Relaxed structures: Al2O3

Biaxial strain was applied to Al2O3 in the (010) plane. Positive strain is tensile. The atoms and the rest of the lattice relaxed, so that the only stress is the imposed one.

Al2O3 (Pna21), -2.4% biaxial strain in the (010) plane, relaxed in r2SCAN (VASP):
{"group": "Pna2_1", "cell": {"a": 4.718, "b": 8.477, "c": 8.718}, "sites": [["Al", "4a", 0.175, 0.3477, 0.2032], ["Al", "4a", 0.1797, 0.0303, 0.0058], ["Al", "4a", 0.1882, 0.6603, 0.0157], ["Al", "4a", 0.193, 0.3453, 0.7947], ["O", "4a", 0.0185, 0.4862, 0.6422], ["O", "4a", 0.0187, 0.8221, 0.1376], ["O", "4a", 0.0253, 0.1677, 0.1472], ["O", "4a", 0.151, 0.6704, 0.384], ["O", "4a", 0.1533, 0.9999, 0.4105], ["O", "4a", 0.154, 0.3387, 0.4053]]}

Al2O3 (Pna21), -2.4% biaxial strain in the (010) plane, relaxed in PBE (VASP):
{"group": "Pna2_1", "cell": {"a": 4.768, "b": 8.572, "c": 8.812}, "sites": [["Al", "4a", 0.1749, 0.3476, 0.2034], ["Al", "4a", 0.1803, 0.0314, 0.0054], ["Al", "4a", 0.189, 0.6602, 0.0158], ["Al", "4a", 0.1937, 0.3457, 0.795], ["O", "4a", 0.0189, 0.4868, 0.6422], ["O", "4a", 0.0195, 0.8217, 0.1374], ["O", "4a", 0.0248, 0.1681, 0.1473], ["O", "4a", 0.1504, 0.6707, 0.3835], ["O", "4a", 0.1524, 0.9997, 0.411], ["O", "4a", 0.1529, 0.339, 0.4051]]}

Al2O3 (Pna21), -1.2% biaxial strain in the (010) plane, relaxed in r2SCAN (VASP):
{"group": "Pna2_1", "cell": {"a": 4.776, "b": 8.389, "c": 8.825}, "sites": [["Al", "4a", 0.1763, 0.3477, 0.2053], ["Al", "4a", 0.1768, 0.0305, 0.006], ["Al", "4a", 0.1863, 0.6602, 0.016], ["Al", "4a", 0.1901, 0.3457, 0.7944], ["O", "4a", 0.0196, 0.8232, 0.1365], ["O", "4a", 0.02, 0.4872, 0.6418], ["O", "4a", 0.0221, 0.1682, 0.1472], ["O", "4a", 0.1534, 0.6695, 0.3821], ["O", "4a", 0.1547, 0.9995, 0.411], ["O", "4a", 0.1551, 0.3387, 0.4058]]}

Al2O3 (Pna21), -1.2% biaxial strain in the (010) plane, relaxed in PBE (VASP):
{"group": "Pna2_1", "cell": {"a": 4.826, "b": 8.481, "c": 8.92}, "sites": [["Al", "4a", 0.1761, 0.3476, 0.2054], ["Al", "4a", 0.1771, 0.0314, 0.0058], ["Al", "4a", 0.1869, 0.6602, 0.016], ["Al", "4a", 0.1904, 0.3461, 0.7947], ["O", "4a", 0.0205, 0.4877, 0.6418], ["O", "4a", 0.0206, 0.8229, 0.1362], ["O", "4a", 0.0215, 0.1684, 0.1474], ["O", "4a", 0.1533, 0.6697, 0.3816], ["O", "4a", 0.1542, 0.3391, 0.4056], ["O", "4a", 0.1543, 0.9993, 0.4116]]}

Al2O3 (Pna21), +1.2% biaxial strain in the (010) plane, relaxed in r2SCAN (VASP):
{"group": "Pna2_1", "cell": {"a": 4.892, "b": 8.231, "c": 9.039}, "sites": [["Al", "4a", 0.1695, 0.0301, 0.0068], ["Al", "4a", 0.1779, 0.3476, 0.2087], ["Al", "4a", 0.181, 0.6599, 0.0161], ["Al", "4a", 0.182, 0.3463, 0.7942], ["O", "4a", 0.016, 0.1687, 0.1477], ["O", "4a", 0.0212, 0.8256, 0.1335], ["O", "4a", 0.0227, 0.4885, 0.6417], ["O", "4a", 0.1587, 0.3388, 0.4063], ["O", "4a", 0.1598, 0.9984, 0.4123], ["O", "4a", 0.1603, 0.6676, 0.3788]]}

Al2O3 (Pna21), +1.2% biaxial strain in the (010) plane, relaxed in PBE (VASP):
{"group": "Pna2_1", "cell": {"a": 4.943, "b": 8.319, "c": 9.137}, "sites": [["Al", "4a", 0.1689, 0.0305, 0.0066], ["Al", "4a", 0.1776, 0.3475, 0.2085], ["Al", "4a", 0.1811, 0.6601, 0.0161], ["Al", "4a", 0.1812, 0.3467, 0.7949], ["O", "4a", 0.0153, 0.1689, 0.1478], ["O", "4a", 0.0222, 0.8255, 0.133], ["O", "4a", 0.0231, 0.4887, 0.6418], ["O", "4a", 0.1584, 0.3392, 0.4059], ["O", "4a", 0.1602, 0.9982, 0.4129], ["O", "4a", 0.1612, 0.6678, 0.3786]]}

Al2O3 (Pna21), +2.4% biaxial strain in the (010) plane, relaxed in r2SCAN (VASP):
{"group": "Pna2_1", "cell": {"a": 4.95, "b": 8.161, "c": 9.146}, "sites": [["Al", "4a", 0.1642, 0.0293, 0.0072], ["Al", "4a", 0.1755, 0.3465, 0.7948], ["Al", "4a", 0.1773, 0.6599, 0.0159], ["Al", "4a", 0.1783, 0.3476, 0.2099], ["O", "4a", 0.013, 0.169, 0.148], ["O", "4a", 0.0208, 0.8268, 0.1314], ["O", "4a", 0.024, 0.4887, 0.6421], ["O", "4a", 0.1616, 0.3389, 0.4062], ["O", "4a", 0.1642, 0.9976, 0.4129], ["O", "4a", 0.1658, 0.6668, 0.3776]]}

Al2O3 (Pna21), +2.4% biaxial strain in the (010) plane, relaxed in PBE (VASP):
{"group": "Pna2_1", "cell": {"a": 5.002, "b": 8.246, "c": 9.245}, "sites": [["Al", "4a", 0.1627, 0.0292, 0.0072], ["Al", "4a", 0.1733, 0.3469, 0.7959], ["Al", "4a", 0.1769, 0.6602, 0.0158], ["Al", "4a", 0.1778, 0.3475, 0.2097], ["O", "4a", 0.0121, 0.1692, 0.148], ["O", "4a", 0.0213, 0.827, 0.1304], ["O", "4a", 0.0244, 0.4887, 0.6425], ["O", "4a", 0.1618, 0.3394, 0.4057], ["O", "4a", 0.1656, 0.9973, 0.4135], ["O", "4a", 0.1679, 0.667, 0.3774]]}

Al2O3 (Pna21), +2.4% biaxial strain in the (010) plane, other dimensions held, relaxed in r2SCAN (VASP):
{"group": "Pna2_1", "cell": {"a": 4.95, "b": 8.307, "c": 9.146}, "sites": [["Al", "4a", 0.1679, 0.03, 0.0069], ["Al", "4a", 0.1763, 0.347, 0.2087], ["Al", "4a", 0.1795, 0.347, 0.7955], ["Al", "4a", 0.1808, 0.6602, 0.016], ["O", "4a", 0.0133, 0.1692, 0.1478], ["O", "4a", 0.023, 0.4888, 0.642], ["O", "4a", 0.0232, 0.8254, 0.1316], ["O", "4a", 0.1582, 0.3391, 0.4058], ["O", "4a", 0.1614, 0.9977, 0.4136], ["O", "4a", 0.1629, 0.6678, 0.3782]]}

Al2O3 (Pna21), +2.4% biaxial strain in the (010) plane, other dimensions held, relaxed in PBE (VASP):
{"group": "Pna2_1", "cell": {"a": 5.002, "b": 8.397, "c": 9.245}, "sites": [["Al", "4a", 0.1662, 0.03, 0.0069], ["Al", "4a", 0.1754, 0.3469, 0.2085], ["Al", "4a", 0.1772, 0.3474, 0.7966], ["Al", "4a", 0.1802, 0.6605, 0.0159], ["O", "4a", 0.012, 0.1695, 0.1478], ["O", "4a", 0.0235, 0.8254, 0.1305], ["O", "4a", 0.0239, 0.4889, 0.6424], ["O", "4a", 0.1584, 0.3397, 0.4052], ["O", "4a", 0.163, 0.9975, 0.4143], ["O", "4a", 0.1652, 0.668, 0.378]]}
